Relaxed structures: C10H10Cl2CdN6O2

In C10H10Cl2CdN6O2, every Cl atom was replaced by F, Br or I. Each began in the structure of C10H10Cl2CdN6O2, and the atoms and the lattice relaxed within its symmetry.

C10H10Br2CdN6O2 (P-1), held on the lattice of C10H10Cl2CdN6O2, relaxed in rVV10:
{"group": "P-1", "cell": {"a": 3.755, "b": 6.404, "c": 14.203, "alpha": 79.07, "beta": 89.63, "gamma": 82.58}, "sites": [["Br", "2i", 0.0669, 0.7496, 0.9344], ["C", "2i", 0.2184, 0.1386, 0.5972], ["C", "2i", 0.3724, 0.244, 0.6706], ["C", "2i", 0.3841, 0.1355, 0.7658], ["C", "2i", 0.4024, 0.5803, 0.1869], ["C", "2i", 0.4056, 0.4745, 0.2829], ["Cd", "1d", 0.5, 0, 0], ["H", "2i", 0.1118, 0.1637, 0.4546], ["H", "2i", 0.2978, 0.9773, 0.7844], ["H", "2i", 0.3118, 0.5088, 0.1292], ["H", "2i", 0.316, 0.3166, 0.3015], ["H", "2i", 0.3495, 0.3672, 0.4829], ["N", "2i", 0.2246, 0.2342, 0.5053], ["N", "2i", 0.4823, 0.4385, 0.6454], ["N", "2i", 0.4943, 0.2234, 0.837], ["O", "2i", 0.0823, 0.9689, 0.6262]]}
